Relaxed structures: Zn3P2

In Zn3P2, every P atom was replaced by As or Sb. Each began in the structure of Zn3P2, and the atoms and the lattice relaxed within its symmetry.

Zn3P2 (Pn-3m), unstable to distortion according to a learned potential, relaxed in AM05 (VASP):
{"group": "Pn-3m", "origin": 2, "cell": {"a": 5.62}, "sites": [["P", "4b", 0, 0, 0], ["Zn", "6d", 0.25, 0.25, 0.75]]}

Zn3As2 (Pn-3m), unstable to distortion according to a learned potential, relaxed in r2SCAN (our DFT code):
{"group": "Pn-3m", "origin": 2, "cell": {"a": 5.857}, "sites": [["As", "4b", 0, 0, 0], ["Zn", "6d", 0.25, 0.25, 0.75]]}

Zn3As2 (Pn-3m), unstable to distortion according to a learned potential, relaxed in AM05 (VASP):
{"group": "Pn-3m", "origin": 2, "cell": {"a": 5.845}, "sites": [["As", "4b", 0, 0, 0], ["Zn", "6d", 0.25, 0.25, 0.75]]}

Zn3Sb2 (Pn-3m), unstable to distortion according to a learned potential, relaxed in AM05 (VASP):
{"group": "Pn-3m", "origin": 2, "cell": {"a": 6.257}, "sites": [["Sb", "4b", 0, 0, 0], ["Zn", "6d", 0.25, 0.25, 0.75]]}

Zn3As2 (Pn-3m), held on the lattice of Zn3P2, relaxed in r2SCAN (our DFT code):
{"group": "Pn-3m", "origin": 2, "cell": {"a": 5.647}, "sites": [["As", "4b", 0, 0, 0], ["Zn", "6d", 0.25, 0.25, 0.75]]}

Zn3As2 (Pn-3m), held on the lattice of Zn3P2, relaxed in AM05 (VASP):
{"group": "Pn-3m", "origin": 2, "cell": {"a": 5.62}, "sites": [["As", "4b", 0, 0, 0], ["Zn", "6d", 0.25, 0.25, 0.75]]}
